Relaxed structures from a DFT study of interstitial Ta in As2Se3 (C2/m)

They can include metastable forms and reference structures, such as a clean host or a free molecule. Learned potentials proposed many of the starting structures, and made any amorphous part.

A periodic cell (As20Se30Ta, charge +3), relaxed in r2SCAN+rVV10:
51
Lattice="-0.8078 0 9.4708 6.8407 -9.333 0.0162 6.8407 9.333 0.0162" pbc="T T T"
Se 5.052 -1.862 0.289
Se 11.964 0.115 0.297
Se 5.078 5.538 0.261
Se 5.078 -5.572 0.358
Se 4.95 1.88 0.388
As 9.613 -3.636 0.955
As 9.603 0.118 1.342
As 9.58 3.74 1.343
As 2.687 -1.969 1.391
As 2.603 1.724 1.357
Se 7.087 0.135 2.612
Se 6.948 -3.534 2.666
Se 7.094 3.721 2.739
Se 7.186 7.335 2.683
Se 7.053 -7.667 2.997
Se 10.829 -1.624 3.102
Se 3.483 -3.734 3.237
Se 3.499 -0.016 3.173
Se 10.298 1.856 3.327
Se 3.338 3.626 3.371
Ta 9.276 -3.329 3.607
As 1.275 -0.244 4.143
As 8.001 1.876 4.09
As 8.079 5.499 4.142
As 7.242 -1.751 4.203
As 8.101 -6.151 4.607
As 4.815 -5.521 5.414
As 4.681 -1.862 5.424
As 11.667 0.135 5.383
As 4.738 1.818 5.391
As 5.054 5.606 5.512
Se 9.546 -3.604 6.177
Se 2.413 1.759 6.269
Se 9.424 3.758 6.321
Se 9.47 0.047 6.396
Se 2.433 -1.901 6.475
Se 5.817 -7.356 6.796
Se 5.755 -3.648 6.777
Se 5.645 0.033 6.795
Se 5.845 7.56 6.779
Se 5.752 3.612 6.856
As 10.328 -1.602 8.097
As 3.361 -3.763 8.176
As 3.254 -0.203 8.249
As 10.259 1.957 8.208
As 3.435 3.638 8.293
Se 7.942 -1.762 9.117
Se 7.9 1.887 9.229
Se 7.834 -5.495 9.261
Se 0.92 -0.061 9.285
Se 7.866 5.533 9.277

A periodic cell (As20Se30Ta, charge +1), relaxed in r2SCAN+rVV10 with forces of up to 0.15 eV/Å left:
51
Lattice="-0.8078 0 9.4708 6.8407 -9.333 0.0162 6.8407 9.333 0.0162" pbc="T T T"
Se 5.038 5.599 0.14
Se 5.085 -5.592 0.186
Se 5.082 -1.873 0.18
Se 11.856 -0.019 0.202
Se 5.018 1.889 0.18
As 9.633 -3.73 1.11
As 2.735 -1.896 1.358
As 9.579 -0.019 1.38
As 2.739 1.887 1.363
As 9.582 3.764 1.373
Se 7.3 3.704 2.735
Se 7.298 7.488 2.734
Se 7.161 -7.452 2.805
Se 7.157 -0.016 2.805
Se 7.017 -3.732 2.922
Se 3.598 -3.735 3.136
Se 10.834 -1.757 3.122
Se 3.996 3.625 3.105
Se 3.614 -0.007 3.249
Se 10.455 1.87 3.261
Ta 9.66 -3.734 3.962
As 1.366 -0.014 4.148
As 8.208 1.877 4.167
As 8.207 5.598 4.184
As 7.561 -5.629 4.407
As 7.558 -1.839 4.405
As 5.287 5.6 5.113
As 11.493 0.028 5.307
As 4.648 1.835 5.288
As 4.711 -5.618 5.42
As 4.709 -1.851 5.42
Se 2.425 1.9 6.246
Se 2.409 -1.862 6.303
Se 9.271 -0.033 6.268
Se 9.252 3.726 6.318
Se 8.983 -3.732 6.354
Se 5.694 -7.464 6.744
Se 5.688 -0.002 6.744
Se 5.609 3.762 6.715
Se 5.61 7.436 6.718
Se 5.616 -3.733 6.836
As 10.153 -1.837 8.031
As 3.313 3.7 8.014
As 3.308 -3.735 8.103
As 3.291 -0.031 8.196
As 10.135 1.896 8.212
Se 0.993 0.037 9.278
Se 7.839 1.826 9.29
Se 7.788 -5.577 9.37
Se 7.786 -1.892 9.365
Se 7.803 5.599 9.368

A periodic cell (As20Se30Ta, charge -1), relaxed in r2SCAN+rVV10:
51
Lattice="-0.8078 0 9.4708 6.8407 -9.333 0.0162 6.8407 9.333 0.0162" pbc="T T T"
Se 5.064 -5.602 0.178
Se 5.064 -1.864 0.176
Se 11.987 -0.05 0.175
Se 5.144 1.92 0.158
Se 5.175 5.599 0.226
As 9.748 -3.731 1.213
As 2.747 -1.862 1.328
As 9.591 3.729 1.341
As 9.608 -0.075 1.416
As 2.768 1.94 1.393
Se 6.878 -3.732 2.508
Se 7.272 -7.452 2.764
Se 7.274 -0.015 2.763
Se 7.285 3.638 2.805
Se 7.285 7.556 2.801
Se 10.625 -1.855 3.219
Se 3.786 3.722 3.206
Se 3.538 -3.736 3.259
Se 3.68 0.002 3.264
Se 10.523 1.863 3.28
As 8.12 5.598 4.147
As 7.245 -5.464 4.196
As 7.247 -2.001 4.196
As 1.482 -0.034 4.235
Ta 9.324 -3.733 4.312
As 8.328 1.902 4.255
As 5.067 5.597 4.949
As 4.653 -5.632 5.294
As 4.651 -1.839 5.295
As 11.59 -0.017 5.331
As 4.744 1.883 5.31
Se 9.378 -0.062 6.3
Se 2.532 1.927 6.28
Se 2.342 -1.816 6.367
Se 9.182 3.681 6.38
Se 8.85 -3.731 6.642
Se 5.671 3.803 6.641
Se 5.674 7.394 6.642
Se 5.717 -7.434 6.686
Se 5.71 -0.032 6.687
Se 5.528 -3.735 6.76
As 3.31 -3.734 8.11
As 10.306 -1.83 8.131
As 3.316 0.011 8.105
As 10.155 1.852 8.121
As 3.457 3.694 8.111
Se 7.911 -5.632 9.331
Se 7.913 -1.837 9.332
Se 1.044 0.032 9.301
Se 7.888 1.832 9.313
Se 7.777 5.599 9.404

A periodic cell (As20Se30Ta, net moment 1 μB), relaxed in r2SCAN+rVV10 with forces of up to 0.12 eV/Å left:
51
Lattice="-0.8078 0 9.4708 6.8407 -9.333 0.0162 6.8407 9.333 0.0162" pbc="T T T"
Se 5.07 -5.607 0.2
Se 5.07 -1.859 0.197
Se 11.961 -0.042 0.209
Se 5.117 1.911 0.189
Se 5.096 5.599 0.258
As 9.649 -3.733 1.184
As 2.761 -1.861 1.343
As 9.605 -0.049 1.393
As 2.763 1.917 1.376
As 9.603 3.73 1.361
Se 6.772 -3.731 2.462
Se 7.23 -7.449 2.748
Se 7.233 -0.017 2.748
Se 7.272 3.664 2.789
Se 7.274 7.532 2.787
Se 3.557 -3.734 3.213
Se 10.674 -1.8 3.218
Se 3.831 3.664 3.204
Se 3.652 -0.001 3.271
Se 10.493 1.865 3.289
As 7.282 -5.426 4.125
As 7.285 -2.038 4.127
As 8.155 5.599 4.144
Ta 9.468 -3.733 4.206
As 1.438 -0.016 4.222
As 8.279 1.884 4.242
As 5.177 5.597 5.046
As 4.685 -5.616 5.339
As 4.682 -1.856 5.341
As 4.732 1.86 5.335
As 11.573 0.003 5.354
Se 2.385 -1.823 6.349
Se 9.35 -0.056 6.308
Se 2.508 1.919 6.289
Se 9.233 3.688 6.365
Se 8.925 -3.732 6.551
Se 5.728 -7.427 6.705
Se 5.723 -0.04 6.706
Se 5.664 3.796 6.712
Se 5.67 7.4 6.71
Se 5.605 -3.734 6.766
As 10.266 -1.823 8.137
As 3.29 0.017 8.107
As 10.133 1.847 8.125
As 3.42 3.687 8.119
As 3.342 -3.733 8.162
Se 7.865 -5.61 9.335
Se 7.866 -1.861 9.336
Se 1.034 0.043 9.274
Se 7.878 1.822 9.289
Se 7.83 5.598 9.376

A periodic cell (As20Se30Ta, charge +2, net moment 1 μB), relaxed in r2SCAN+rVV10:
51
Lattice="-0.8078 0 9.4708 6.8407 -9.333 0.0162 6.8407 9.333 0.0162" pbc="T T T"
Se 5.077 -5.589 0.345
Se 5.022 -1.858 0.295
Se 11.945 0.065 0.327
Se 5.05 5.566 0.332
Se 5.022 1.863 0.376
As 9.575 -3.672 0.944
As 2.656 1.758 1.331
As 9.593 3.739 1.344
As 2.709 -1.922 1.383
As 9.61 0.078 1.383
Se 6.799 -3.439 2.548
Se 7.062 0.153 2.656
Se 7.134 7.386 2.713
Se 7.056 -7.537 2.784
Se 7.108 3.747 2.764
Se 10.67 -1.728 3.184
Se 3.449 0.018 3.217
Se 3.488 -3.714 3.272
Se 10.309 1.822 3.311
Se 3.469 3.586 3.364
Ta 9.093 -3.482 3.553
As 1.179 -0.103 4.07
As 8.015 1.889 4.106
As 7.161 -1.774 4.202
As 8.079 5.559 4.152
As 8.126 -6.04 4.39
As 4.82 -5.557 5.409
As 4.667 -1.861 5.4
As 11.702 0.066 5.424
As 4.81 1.827 5.526
As 5.114 5.573 5.542
Se 9.593 -3.66 6.136
Se 9.432 3.738 6.319
Se 9.48 0.004 6.383
Se 2.548 1.823 6.395
Se 2.403 -1.869 6.484
Se 5.747 -3.658 6.737
Se 5.824 -7.393 6.793
Se 5.699 -0.06 6.856
Se 5.851 7.527 6.86
Se 5.842 3.664 6.955
As 10.3 -1.655 8.108
As 3.345 -3.716 8.164
As 3.264 -0.12 8.179
As 10.268 1.936 8.217
As 3.476 3.608 8.275
Se 7.912 -1.806 9.117
Se 7.873 -5.558 9.197
Se 0.944 -0.022 9.268
Se 7.912 1.884 9.254
Se 7.871 5.556 9.294

A periodic cell (As20Se30Ta, charge +3), relaxed in r2SCAN+rVV10 with forces of up to 0.12 eV/Å left:
51
Lattice="-0.8078 0 9.4708 6.8407 -9.333 0.0162 6.8407 9.333 0.0162" pbc="T T T"
Se 4.951 5.564 0.212
Se 5.108 -1.852 0.274
Se 11.949 -0.061 0.322
Se 4.961 -5.664 0.365
Se 5.008 1.805 0.476
As 9.445 -3.734 1.152
As 2.753 -1.898 1.198
As 2.39 1.783 1.267
As 9.498 3.794 1.365
As 9.649 -0.095 1.523
Se 7.065 -7.526 2.642
Se 7.046 7.365 2.641
Se 7.115 -0.066 2.659
Se 6.961 3.708 2.725
Se 7.03 -3.803 2.781
Se 3.384 -3.82 3.087
Se 3.346 -0.092 3.195
Se 10.332 -1.882 3.284
Se 10.203 1.894 3.276
Se 3.414 3.712 3.342
As 1.13 -0.155 4.032
As 8.027 -1.881 4.074
As 7.954 1.838 4.08
As 7.987 5.56 4.056
As 7.944 -5.617 4.165
As 4.496 2.173 4.929
As 4.478 5.839 5.165
As 4.845 -2.246 5.305
As 11.596 0.016 5.422
As 4.847 -5.721 5.489
Se 9.149 -3.703 6.346
Se 9.371 -0.009 6.332
Se 2.601 1.708 6.349
Se 2.703 -1.833 6.403
Se 9.41 3.709 6.377
Se 5.489 3.954 6.445
Se 5.743 -0.355 6.513
Se 5.668 7.454 6.693
Se 5.793 -3.922 6.841
Se 5.728 -7.553 6.913
As 3.132 3.943 7.955
As 3.277 -3.871 8.097
Ta 3.831 0.051 8.097
As 10.213 -1.768 8.205
As 10.244 1.797 8.231
As 5.791 2.017 8.194
Se 1.25 -0.006 9.028
Se 7.823 5.547 9.118
Se 7.681 -5.597 9.166
Se 7.842 -1.869 9.269
Se 7.862 1.563 9.39

A periodic cell (As20Se30Ta, charge +3, net moment 2 μB), relaxed in r2SCAN+rVV10 with forces of up to 0.15 eV/Å left:
51
Lattice="-0.8078 0 9.4708 6.8407 -9.333 0.0162 6.8407 9.333 0.0162" pbc="T T T"
Se 8.663 2.036 0.054
Se 5.176 -1.798 0.168
Se 5.107 -5.616 0.329
Se 4.914 1.85 0.347
Se 4.948 5.577 0.31
Se 11.867 -0.026 0.415
As 9.428 -3.684 1.148
As 2.755 -1.823 1.058
As 2.607 1.921 1.306
As 9.557 -0.066 1.521
As 9.69 3.793 1.455
Se 7.124 7.398 2.63
Se 6.945 -7.477 2.732
Se 6.936 -3.787 2.742
Se 7.029 -0.025 2.695
Se 7.066 3.756 2.698
Se 3.329 0.046 3.241
Se 3.461 -3.821 3.31
Se 10.206 -1.91 3.262
Se 10.218 1.808 3.343
Se 3.327 3.733 3.272
As 7.846 -5.627 4.141
As 7.944 -1.913 4.086
As 1.067 -0.029 4.05
As 7.93 1.855 4.095
As 7.959 5.6 4.114
As 4.384 2.017 4.843
As 4.456 -2.298 5.044
As 4.751 -5.766 5.442
As 4.773 5.733 5.404
As 11.605 -0.035 5.518
Se 5.538 -0.254 6.133
Se 9.382 -3.72 6.348
Se 2.501 1.772 6.343
Se 2.513 -1.864 6.424
Se 9.371 -0.017 6.42
Se 9.355 3.682 6.425
Se 5.694 -3.834 6.613
Se 5.689 3.636 6.584
Se 5.705 -7.539 6.943
Se 5.752 7.471 6.859
As 6.148 1.276 7.867
Ta 3.708 0.011 8.018
As 3.351 -3.886 8.071
As 3.35 3.836 8.061
As 10.184 -1.79 8.217
As 10.248 1.808 8.299
Se 1.23 0.011 9.044
Se 7.818 -5.589 9.128
Se 7.816 -1.81 9.193
Se 7.899 5.573 9.231

A periodic cell (As20Se30Ta, charge +2, net moment 1 μB), relaxed in r2SCAN+rVV10:
51
Lattice="-0.8078 0 9.4708 6.8407 -9.333 0.0162 6.8407 9.333 0.0162" pbc="T T T"
Se 5 -1.754 0.22
Se 5.116 5.644 0.213
Se 5.055 -5.626 0.294
Se 11.892 0.057 0.294
Se 4.981 1.916 0.362
As 9.586 -3.59 1.301
As 2.538 -2.02 1.293
As 9.541 0.084 1.319
As 9.56 3.644 1.344
As 2.653 2.092 1.446
Se 7.086 3.696 2.582
Se 7.073 7.236 2.578
Se 7.203 -3.643 2.67
Se 7.088 -0.019 2.652
Se 7.133 -7.264 2.868
Se 3.459 -3.79 3.085
Se 10.241 1.907 3.154
Se 10.36 -1.789 3.29
Se 3.47 0.044 3.259
Se 3.614 3.755 3.261
As 1.205 0.088 4.031
As 7.915 1.865 4.021
As 8.034 5.512 3.992
As 8.095 -1.787 4.073
As 8.161 -5.428 4.183
As 5.083 2.082 4.978
As 5.088 -2.181 5.31
As 11.576 -0.014 5.383
As 4.871 5.71 5.378
As 4.838 -5.692 5.453
Ta 3.249 0.484 5.878
Se 2.758 -2.05 6.075
Se 9.473 -3.658 6.3
Se 9.352 0.017 6.325
Se 9.416 3.748 6.332
Se 5.738 -0.124 6.518
Se 1.831 2.253 6.498
Se 5.727 3.751 6.7
Se 5.82 7.55 6.729
Se 5.92 -3.919 6.824
Se 5.637 -7.532 6.864
As 10.129 1.851 8.131
As 3.356 3.886 8.125
As 3.387 -3.833 8.19
As 10.25 -1.78 8.198
As 3.173 0.1 8.541
Se 7.872 5.618 9.108
Se 7.903 -1.872 9.188
Se 7.778 1.805 9.204
Se 7.853 -5.46 9.327
Se 0.912 0.071 9.339

A periodic cell (As20Se30Ta, charge +2, net moment 1 μB), relaxed in r2SCAN+rVV10 with forces of up to 0.18 eV/Å left:
51
Lattice="-0.8078 0 9.4708 6.8407 -9.333 0.0162 6.8407 9.333 0.0162" pbc="T T T"
Se 5.083 -5.622 0.331
Se 11.926 0.004 0.34
Se 5.066 -1.897 0.376
Se 5.063 5.604 0.355
Se 4.862 1.859 0.496
As 2.514 1.851 0.949
As 9.547 -3.576 1.334
As 2.708 -2.043 1.313
As 9.588 0.056 1.283
As 9.579 3.667 1.276
Se 6.998 0.057 2.54
Se 6.986 3.65 2.523
Se 6.998 7.34 2.54
Se 6.498 -7.468 2.567
Se 7.02 -3.626 2.585
Se 3.352 -3.753 3.163
Se 10.219 -1.873 3.188
Se 3.447 -0.181 3.32
Se 10.162 1.86 3.285
Se 3.459 3.861 3.317
Ta 1.777 1.84 3.473
As 7.899 -1.76 3.917
As 7.861 5.49 3.895
As 7.877 1.862 3.985
As 8.116 -5.018 4.285
As 1.251 -0.637 4.255
As 4.952 -5.589 5.41
As 11.766 -0.025 5.411
As 4.923 1.852 5.44
As 4.946 -1.873 5.522
As 4.919 5.58 5.5
Se 2.587 1.844 6.115
Se 9.533 -0.018 6.313
Se 9.551 3.741 6.31
Se 2.712 -1.909 6.449
Se 9.529 -3.71 6.46
Se 5.881 -7.48 6.715
Se 5.915 -3.788 6.846
Se 5.852 0.034 6.843
Se 5.833 3.682 6.836
Se 5.887 7.494 6.822
As 10.263 1.863 8.116
As 3.462 -3.823 8.171
As 10.296 -1.793 8.19
As 3.419 -0.152 8.231
As 3.41 3.847 8.23
Se 7.856 -5.588 9.11
Se 7.916 -1.83 9.146
Se 1.024 -0.039 9.074
Se 7.939 1.852 9.111
Se 7.921 5.537 9.128

A periodic cell (As20Se30Ta, charge +1), relaxed in r2SCAN+rVV10:
51
Lattice="-0.8078 0 9.4708 6.8407 -9.333 0.0162 6.8407 9.333 0.0162" pbc="T T T"
Se 5.12 -1.841 0.235
Se 5.082 -5.612 0.329
Se 5.085 1.837 0.277
Se 5.052 5.577 0.285
Se 11.964 -0.021 0.376
As 9.607 3.754 0.893
As 9.584 -0.111 1.291
As 2.77 1.85 1.254
As 9.583 -3.76 1.365
As 2.801 -1.85 1.365
Se 7.052 -0.012 2.495
Se 6.728 4.036 2.478
Se 7.111 -3.819 2.645
Se 7.095 7.6 2.622
Se 7.136 -7.436 2.743
Se 3.761 -3.669 3.158
Se 10.243 -1.832 3.189
Se 3.495 -0.07 3.231
Se 3.514 3.77 3.257
Se 10.354 1.662 3.389
Ta 8.998 3.855 3.462
As 7.91 -1.843 3.909
As 1.205 0.022 4.044
As 8.102 -5.6 4.117
As 8.093 1.371 4.233
As 7.175 5.666 4.157
As 4.833 1.88 5.343
As 4.859 -1.837 5.35
As 4.728 5.6 5.351
As 5.14 -5.655 5.47
As 11.827 -0.047 5.582
Se 9.613 3.739 6.063
Se 2.606 1.872 6.228
Se 2.632 -1.912 6.297
Se 9.597 -0.044 6.433
Se 9.281 -3.706 6.481
Se 5.782 3.783 6.645
Se 5.808 0.035 6.748
Se 5.853 -3.692 6.799
Se 5.963 -7.478 6.921
Se 5.827 7.308 6.872
As 3.452 -3.58 8.02
As 3.336 3.787 8.096
As 10.217 -1.965 8.151
As 3.448 0.034 8.164
As 10.394 1.701 8.238
Se 7.967 1.871 9.079
Se 7.92 5.61 9.084
Se 7.903 -5.635 9.238
Se 7.867 -1.867 9.213
Se 1.077 0.01 9.221

A periodic cell (As20Se30Ta, charge +1, net moment 2 μB), relaxed in r2SCAN+rVV10 with forces of up to 0.14 eV/Å left:
51
Lattice="-0.8078 0 9.4708 6.8407 -9.333 0.0162 6.8407 9.333 0.0162" pbc="T T T"
Se 5.146 -1.841 0.216
Se 5.068 5.614 0.247
Se 5.022 -5.649 0.331
Se 11.896 0.003 0.331
Se 5.105 1.85 0.278
As 9.543 3.762 0.92
As 2.776 1.841 1.2
As 2.831 -1.791 1.327
As 9.54 -0.126 1.28
As 9.609 -3.811 1.369
Se 6.757 4.091 2.552
Se 7.134 -7.446 2.714
Se 7.181 -3.806 2.657
Se 7.103 -0.082 2.728
Se 7.093 7.629 2.662
Se 3.91 -3.626 3.162
Se 10.341 -1.858 3.174
Se 3.513 3.746 3.247
Se 3.513 -0.045 3.251
Se 10.407 1.698 3.378
Ta 9.055 3.923 3.475
As 8.073 -1.969 4.027
As 8.113 -5.633 4.097
As 1.208 0.051 4.054
As 7.234 5.718 4.218
As 8.177 1.44 4.305
As 4.644 -2.004 5.087
As 4.755 5.604 5.344
As 4.967 1.852 5.418
As 5.088 -5.664 5.467
As 11.679 -0.013 5.49
Se 9.584 3.774 6.084
Se 2.685 1.882 6.236
Se 2.573 -1.906 6.308
Se 9.419 -0.057 6.379
Se 9.259 -3.743 6.482
Se 5.816 -3.681 6.697
Se 5.803 3.832 6.711
Se 5.84 0.071 6.8
Se 5.724 7.412 6.819
Se 5.863 -7.561 6.918
As 3.465 -3.588 8.012
As 10.148 -2.017 8.14
As 3.565 0.04 8.088
As 3.38 3.753 8.081
As 10.309 1.736 8.232
Se 7.869 1.856 9.119
Se 7.919 5.639 9.088
Se 7.909 -5.654 9.225
Se 7.828 -1.901 9.249
Se 1.108 -0.008 9.209

A periodic cell (As20Se30Ta, net moment 1 μB), relaxed in r2SCAN+rVV10 with forces of up to 0.23 eV/Å left:
51
Lattice="-0.8078 0 9.4708 6.8407 -9.333 0.0162 6.8407 9.333 0.0162" pbc="T T T"
Se 11.789 0.031 0.201
Se 5.016 -5.711 0.345
Se 5.151 -1.911 0.259
Se 5.149 1.958 0.254
Se 5.016 5.761 0.341
As 2.921 -1.809 1.319
As 2.915 1.87 1.324
As 9.65 -3.727 1.397
As 9.653 3.78 1.403
As 9.494 0.028 1.487
Se 7.01 0.022 2.725
Se 7.402 -7.438 2.913
Se 7.408 7.477 2.918
Se 7.068 -3.828 2.962
Se 7.074 3.872 2.969
As 12.389 -0.02 3.074
Se 3.825 0.026 3.174
Se 3.717 -3.743 3.382
Se 3.722 3.792 3.372
Se 10.523 -1.729 3.529
Se 10.521 1.769 3.532
As 1.649 0.029 4.209
As 7.443 -1.85 4.316
As 7.46 1.889 4.316
As 8.355 -5.479 4.39
As 8.354 5.511 4.414
As 4.713 -5.53 5.249
As 5.023 -1.842 5.26
As 5.037 1.896 5.257
As 4.716 5.584 5.26
Ta 11.251 0.033 5.383
Se 9.338 -3.748 6.252
Se 9.338 3.794 6.253
Se 9.034 0.018 6.412
Se 2.284 -1.828 6.563
Se 2.288 1.877 6.558
Se 5.598 -7.536 6.691
Se 5.75 -3.691 6.717
Se 5.754 3.741 6.724
Se 5.597 7.585 6.691
Se 5.711 0.026 6.758
As 3.292 0.03 7.949
As 3.358 -3.579 8.091
As 3.36 3.631 8.088
As 10.116 -1.834 8.212
As 10.111 1.882 8.214
Se 7.914 -5.526 9.356
Se 1.085 0.026 9.365
Se 7.915 5.571 9.361
Se 7.821 -1.825 9.472
Se 7.818 1.872 9.477

A periodic cell (As20Se30Ta, charge +1), relaxed in r2SCAN+rVV10:
51
Lattice="-0.8078 0 9.4708 6.8407 -9.333 0.0162 6.8407 9.333 0.0162" pbc="T T T"
Se 5.123 -1.81 0.233
Se 4.997 -5.664 0.275
Se 11.911 -0.07 0.336
Se 4.97 5.606 0.286
Se 4.903 1.905 0.446
As 2.772 -1.834 1.085
As 9.387 -3.749 1.177
As 9.516 3.82 1.39
As 9.635 -0.118 1.481
As 2.579 1.772 1.512
Se 6.942 -3.834 2.699
Se 7.081 -0.06 2.708
Se 7.07 3.706 2.697
Se 7.038 7.399 2.77
Se 6.87 -7.539 2.879
Se 3.45 -3.795 3.157
Se 3.314 -0.049 3.204
Se 10.253 -1.899 3.288
Se 10.267 1.862 3.307
Se 3.323 3.626 3.282
As 7.939 -1.94 4.059
As 8.003 1.832 4.095
As 8.061 5.562 4.094
As 7.593 -5.687 4.23
As 1.107 -0.152 4.185
As 4.51 2.182 4.805
As 4.464 5.823 5.165
As 4.912 -2.227 5.297
As 4.881 -5.75 5.389
As 11.53 -0.007 5.392
Se 5.687 3.92 6.134
Se 2.751 -1.802 6.332
Se 9.319 -0.036 6.321
Se 9.23 -3.755 6.413
Se 2.647 1.764 6.363
Se 9.354 3.674 6.412
Se 5.768 -0.248 6.537
Se 5.652 7.44 6.698
Se 5.705 -7.574 6.843
Se 5.762 -3.949 6.813
As 3.277 -3.936 8.047
As 5.885 2.117 8.018
Ta 3.828 0.135 8.077
As 3.298 3.888 8.112
As 10.205 -1.83 8.192
As 10.166 1.81 8.188
Se 1.3 0 9.008
Se 7.839 -5.61 9.171
Se 7.798 5.514 9.173
Se 7.817 -1.87 9.268
Se 7.819 1.633 9.422

A periodic cell (As20Se30Ta, net moment 1 μB), relaxed in r2SCAN+rVV10 with forces of up to 0.14 eV/Å left:
51
Lattice="-0.8078 0 9.4708 6.8407 -9.333 0.0162 6.8407 9.333 0.0162" pbc="T T T"
Se 5.143 -1.861 0.196
Se 5.099 1.839 0.263
Se 5.071 5.598 0.279
Se 5.021 -5.621 0.382
Se 11.94 -0.002 0.371
As 9.548 3.741 0.925
As 2.773 1.843 1.185
As 2.833 -1.794 1.344
As 9.557 -0.113 1.279
As 9.621 -3.772 1.386
Se 7.057 -0.03 2.505
Se 6.693 4.142 2.541
Se 7.144 -7.411 2.749
Se 7.154 -3.805 2.661
Se 7.097 7.648 2.686
Se 3.867 -3.671 3.184
Se 10.258 -1.828 3.19
Se 3.517 -0.051 3.236
Se 3.53 3.774 3.277
Se 10.371 1.655 3.441
Ta 8.963 3.845 3.451
As 7.936 -1.834 3.932
As 8.132 -5.585 4.128
As 1.221 0.077 4.067
As 8.068 1.427 4.218
As 7.244 5.733 4.228
As 4.6 -2.093 5.04
As 4.983 1.832 5.415
As 4.796 5.622 5.358
As 5.07 -5.72 5.452
As 11.794 -0.022 5.579
Se 9.56 3.716 6.072
Se 2.701 1.89 6.214
Se 2.55 -1.936 6.296
Se 9.561 -0.044 6.447
Se 9.276 -3.701 6.493
Se 5.79 -3.722 6.659
Se 5.815 3.828 6.686
Se 5.828 0.067 6.829
Se 5.941 -7.516 6.939
Se 5.809 7.346 6.9
As 3.433 -3.628 7.989
As 3.605 0.034 8.093
As 3.349 3.798 8.063
As 10.21 -1.973 8.153
As 10.339 1.7 8.243
Se 7.913 1.829 9.06
Se 7.91 5.606 9.096
Se 7.908 -5.634 9.218
Se 7.859 -1.883 9.236
Se 1.085 -0.003 9.248

A periodic cell (As20Se30Ta, charge +2, net moment 1 μB), relaxed in r2SCAN+rVV10 with forces of up to 0.13 eV/Å left:
51
Lattice="-0.8078 0 9.4708 6.8407 -9.333 0.0162 6.8407 9.333 0.0162" pbc="T T T"
Se 4.986 -5.662 0.337
Se 5.117 -1.84 0.265
Se 11.929 -0.042 0.335
Se 4.971 5.603 0.256
Se 4.903 1.838 0.457
As 9.429 -3.741 1.134
As 2.747 -1.867 1.13
As 2.557 1.705 1.38
As 9.52 3.811 1.388
As 9.627 -0.111 1.515
Se 6.994 -3.839 2.747
Se 7.095 -0.08 2.678
Se 7.001 3.71 2.692
Se 7.02 7.393 2.685
Se 6.886 -7.536 2.871
Se 3.401 -3.794 3.125
Se 3.291 -0.047 3.185
Se 10.293 -1.883 3.293
Se 10.215 1.878 3.311
Se 3.343 3.674 3.314
As 7.978 -1.932 4.066
As 1.055 -0.13 4.116
As 7.953 1.84 4.078
As 7.998 5.573 4.063
As 7.827 -5.687 4.197
As 4.507 2.192 4.866
As 4.481 5.839 5.168
As 4.873 -2.252 5.296
As 11.565 0.011 5.415
As 4.81 -5.734 5.465
Se 9.348 -0.011 6.344
Se 5.63 3.932 6.277
Se 9.212 -3.713 6.398
Se 2.739 -1.817 6.377
Se 2.633 1.74 6.355
Se 9.382 3.71 6.387
Se 5.769 -0.289 6.515
Se 5.666 7.453 6.703
Se 5.784 -3.932 6.826
Se 5.711 -7.558 6.889
As 5.901 2.002 8.006
As 3.228 3.921 8.023
As 3.303 -3.892 8.091
Ta 3.839 0.085 8.085
As 10.217 -1.784 8.193
As 10.203 1.784 8.23
Se 1.282 -0.004 9.007
Se 7.815 -5.594 9.118
Se 7.823 5.524 9.136
Se 7.833 -1.852 9.265
Se 7.823 1.6 9.415
